Relaxed structures: HfMoCr4

One point defect at a time was put into HfMoCr4: Cr vacancy; Mo vacancy; Hf vacancy. The perfect cell has 24 atoms. Its lattice was held, and the atoms relaxed.

HfMoCr4 (F-43m), relaxed in r2SCAN (our DFT code):
{"group": "F-43m", "cell": {"a": 6.909}, "sites": [["Cr", "16e", 0.1244, 0.1244, 0.6244], ["Hf", "4a", 0, 0, 0], ["Mo", "4c", 0.25, 0.25, 0.25]]}

HfMoCr4 (F-43m), relaxed in PBEsol (our DFT code):
{"group": "F-43m", "cell": {"a": 6.867}, "sites": [["Cr", "16e", 0.1245, 0.1245, 0.6245], ["Hf", "4a", 0, 0, 0], ["Mo", "4c", 0.25, 0.25, 0.25]]}

HfMoCr4 (F-43m), relaxed in BEEF-vdW (VASP):
{"group": "F-43m", "cell": {"a": 6.949}, "sites": [["Cr", "16e", 0.1245, 0.1245, 0.6245], ["Hf", "4a", 0, 0, 0], ["Mo", "4c", 0.25, 0.25, 0.25]]}

A neutral Cr vacancy in HfMoCr4 (F-43m), 24-atom cell, relaxed in r2SCAN (our DFT code):
{"group": "R3m", "cell": {"a": 9.77, "c": 11.966}, "sites": [["Cr", "9b", 0.0005, 0.5003, 0.375], ["Cr", "9b", 0.0803, 0.1605, 0.5391], ["Cr", "9b", 0.1641, 0.082, 0.2096], ["Cr", "18c", 0.0822, 0.4153, 0.5413], ["Hf", "3a", 0, 0, 0.9992], ["Hf", "9b", 0.0029, 0.5014, 0.0008], ["Mo", "3a", 0, 0, 0.7486], ["Mo", "9b", 0.0049, 0.5024, 0.7517]]}

A neutral Cr vacancy in HfMoCr4 (F-43m), 24-atom cell, relaxed in PBEsol (our DFT code):
{"group": "R3m", "cell": {"a": 9.711, "c": 11.894}, "sites": [["Cr", "9b", 0.0004, 0.5002, 0.3751], ["Cr", "9b", 0.0803, 0.1606, 0.5383], ["Cr", "9b", 0.164, 0.082, 0.2102], ["Cr", "18c", 0.0821, 0.4152, 0.5414], ["Hf", "3a", 0, 0, 0.9993], ["Hf", "9b", 0.0023, 0.5012, 0.0007], ["Mo", "3a", 0, 0, 0.7488], ["Mo", "9b", 0.0047, 0.5024, 0.7517]]}

A neutral Cr vacancy in HfMoCr4 (F-43m), 24-atom cell, relaxed in BEEF-vdW (VASP):
{"group": "R3m", "cell": {"a": 9.828, "c": 12.036}, "sites": [["Cr", "9b", 0.0003, 0.5001, 0.3751], ["Cr", "9b", 0.0804, 0.1609, 0.538], ["Cr", "9b", 0.164, 0.082, 0.2106], ["Cr", "18c", 0.0822, 0.4153, 0.5414], ["Hf", "3a", 0, 0, 0.9997], ["Hf", "9b", 0.0017, 0.5009, 0.0006], ["Mo", "3a", 0, 0, 0.7489], ["Mo", "9b", 0.0044, 0.5022, 0.7516]]}

A neutral Mo vacancy in HfMoCr4 (F-43m), 24-atom cell, relaxed in r2SCAN (our DFT code):
{"group": "P-43m", "cell": {"a": 6.909}, "sites": [["Cr", "4e", 0.3774, 0.3774, 0.3774], ["Cr", "12i", 0.1277, 0.1277, 0.3779], ["Hf", "4e", 0.2406, 0.2406, 0.7594], ["Mo", "3c", 0, 0.5, 0.5]]}

A neutral Mo vacancy in HfMoCr4 (F-43m), 24-atom cell, relaxed in PBEsol (our DFT code):
{"group": "P-43m", "cell": {"a": 6.867}, "sites": [["Cr", "4e", 0.3772, 0.3772, 0.3772], ["Cr", "12i", 0.1276, 0.1276, 0.3779], ["Hf", "4e", 0.2414, 0.2414, 0.7586], ["Mo", "3c", 0, 0.5, 0.5]]}

A neutral Mo vacancy in HfMoCr4 (F-43m), 24-atom cell, relaxed in BEEF-vdW (VASP):
{"group": "P-43m", "cell": {"a": 6.949}, "sites": [["Cr", "4e", 0.3772, 0.3772, 0.3772], ["Cr", "12i", 0.1276, 0.1276, 0.3779], ["Hf", "4e", 0.2417, 0.2417, 0.7583], ["Mo", "3c", 0, 0.5, 0.5]]}

A neutral Hf vacancy in HfMoCr4 (F-43m), 24-atom cell, relaxed in r2SCAN (our DFT code):
{"group": "P-43m", "cell": {"a": 6.909}, "sites": [["Cr", "4e", 0.3739, 0.3739, 0.6261], ["Cr", "12i", 0.1208, 0.1208, 0.6308], ["Hf", "3c", 0, 0.5, 0.5], ["Mo", "4e", 0.2425, 0.2425, 0.2425]]}

A neutral Hf vacancy in HfMoCr4 (F-43m), 24-atom cell, relaxed in PBEsol (our DFT code):
{"group": "P-43m", "cell": {"a": 6.867}, "sites": [["Cr", "4e", 0.3742, 0.3742, 0.6258], ["Cr", "12i", 0.121, 0.121, 0.6307], ["Hf", "3c", 0, 0.5, 0.5], ["Mo", "4e", 0.2429, 0.2429, 0.2429]]}

A neutral Hf vacancy in HfMoCr4 (F-43m), 24-atom cell, relaxed in BEEF-vdW (VASP):
{"group": "P-43m", "cell": {"a": 6.949}, "sites": [["Cr", "4e", 0.3741, 0.3741, 0.6259], ["Cr", "12i", 0.121, 0.121, 0.6306], ["Hf", "3c", 0, 0.5, 0.5], ["Mo", "4e", 0.2431, 0.2431, 0.2431]]}
